Relaxed structures: WTi2Al3

A uniaxial stress strained WTi2Al3 along [001]. Positive strain is tensile. Indices refer to the conventional cell of the ordered crystal (Amm2). The atoms and the rest of the lattice relaxed, so that the only stress is the imposed one.

WTi2Al3 (Amm2), -2.4% uniaxial strain along [001], relaxed in r2SCAN (VASP):
{"group": "Amm2", "cell": {"a": 4.027, "b": 3.826, "c": 12.117}, "sites": [["Al", "2a", 0, 0, 0.2485], ["Al", "2a", 0, 0, 0.5856], ["Al", "2b", 0.5, 0, 0.4152], ["Ti", "2a", 0, 0, 0.9128], ["Ti", "2b", 0.5, 0, 0.0839], ["W", "2b", 0.5, 0, 0.754]]}

WTi2Al3 (Amm2), -2.4% uniaxial strain along [001], relaxed in PBEsol (VASP):
{"group": "Amm2", "cell": {"a": 4.025, "b": 3.793, "c": 12.051}, "sites": [["Al", "2a", 0, 0, 0.2489], ["Al", "2a", 0, 0, 0.5851], ["Al", "2b", 0.5, 0, 0.4153], ["Ti", "2a", 0, 0, 0.9129], ["Ti", "2b", 0.5, 0, 0.0844], ["W", "2b", 0.5, 0, 0.7534]]}

WTi2Al3 (Amm2), -1.2% uniaxial strain along [001], relaxed in r2SCAN (VASP):
{"group": "Amm2", "cell": {"a": 4.024, "b": 3.791, "c": 12.266}, "sites": [["Al", "2a", 0, 0, 0.4146], ["Al", "2a", 0, 0, 0.7511], ["Al", "2b", 0.5, 0, 0.5852], ["Ti", "2a", 0, 0, 0.087], ["Ti", "2b", 0.5, 0, 0.9157], ["W", "2b", 0.5, 0, 0.2464]]}

WTi2Al3 (Amm2), -1.2% uniaxial strain along [001], relaxed in PBEsol (VASP):
{"group": "Amm2", "cell": {"a": 4.025, "b": 3.757, "c": 12.199}, "sites": [["Al", "2a", 0, 0, 0.2492], ["Al", "2a", 0, 0, 0.5849], ["Al", "2b", 0.5, 0, 0.4151], ["Ti", "2a", 0, 0, 0.913], ["Ti", "2b", 0.5, 0, 0.0849], ["W", "2b", 0.5, 0, 0.753]]}

WTi2Al3 (Amm2), +1.2% uniaxial strain along [001], relaxed in r2SCAN (VASP):
{"group": "Amm2", "cell": {"a": 4.027, "b": 3.721, "c": 12.564}, "sites": [["Al", "2a", 0, 0, 0.2493], ["Al", "2a", 0, 0, 0.5854], ["Al", "2b", 0.5, 0, 0.414], ["Ti", "2a", 0, 0, 0.9132], ["Ti", "2b", 0.5, 0, 0.0855], ["W", "2b", 0.5, 0, 0.7525]]}

WTi2Al3 (Amm2), +1.2% uniaxial strain along [001], relaxed in PBEsol (VASP):
{"group": "Amm2", "cell": {"a": 4.027, "b": 3.691, "c": 12.495}, "sites": [["Al", "2a", 0, 0, 0.4153], ["Al", "2a", 0, 0, 0.7504], ["Al", "2b", 0.5, 0, 0.5855], ["Ti", "2a", 0, 0, 0.087], ["Ti", "2b", 0.5, 0, 0.9139], ["W", "2b", 0.5, 0, 0.2479]]}

WTi2Al3 (Amm2), +2.4% uniaxial strain along [001], relaxed in r2SCAN (VASP):
{"group": "Amm2", "cell": {"a": 4.056, "b": 3.664, "c": 12.713}, "sites": [["Al", "2a", 0, 0, 0.4142], ["Al", "2a", 0, 0, 0.7509], ["Al", "2b", 0.5, 0, 0.5865], ["Ti", "2a", 0, 0, 0.0867], ["Ti", "2b", 0.5, 0, 0.9136], ["W", "2b", 0.5, 0, 0.2481]]}

WTi2Al3 (Amm2), +2.4% uniaxial strain along [001], relaxed in PBEsol (VASP):
{"group": "Amm2", "cell": {"a": 4.078, "b": 3.613, "c": 12.643}, "sites": [["Al", "2a", 0, 0, 0.2493], ["Al", "2a", 0, 0, 0.5852], ["Al", "2b", 0.5, 0, 0.4139], ["Ti", "2a", 0, 0, 0.9131], ["Ti", "2b", 0.5, 0, 0.0872], ["W", "2b", 0.5, 0, 0.7513]]}

WTi2Al3 (Amm2), +2.4% uniaxial strain along [001], other dimensions held, relaxed in r2SCAN (VASP):
{"group": "Amm2", "cell": {"a": 4.024, "b": 3.756, "c": 12.713}, "sites": [["Al", "2a", 0, 0, 0.2498], ["Al", "2a", 0, 0, 0.5852], ["Al", "2b", 0.5, 0, 0.4137], ["Ti", "2a", 0, 0, 0.913], ["Ti", "2b", 0.5, 0, 0.086], ["W", "2b", 0.5, 0, 0.7523]]}

WTi2Al3 (Amm2), +2.4% uniaxial strain along [001], other dimensions held, relaxed in PBEsol (VASP):
{"group": "Amm2", "cell": {"a": 4.024, "b": 3.724, "c": 12.643}, "sites": [["Al", "2a", 0, 0, 0.25], ["Al", "2a", 0, 0, 0.5846], ["Al", "2b", 0.5, 0, 0.4141], ["Ti", "2a", 0, 0, 0.9128], ["Ti", "2b", 0.5, 0, 0.0866], ["W", "2b", 0.5, 0, 0.7519]]}
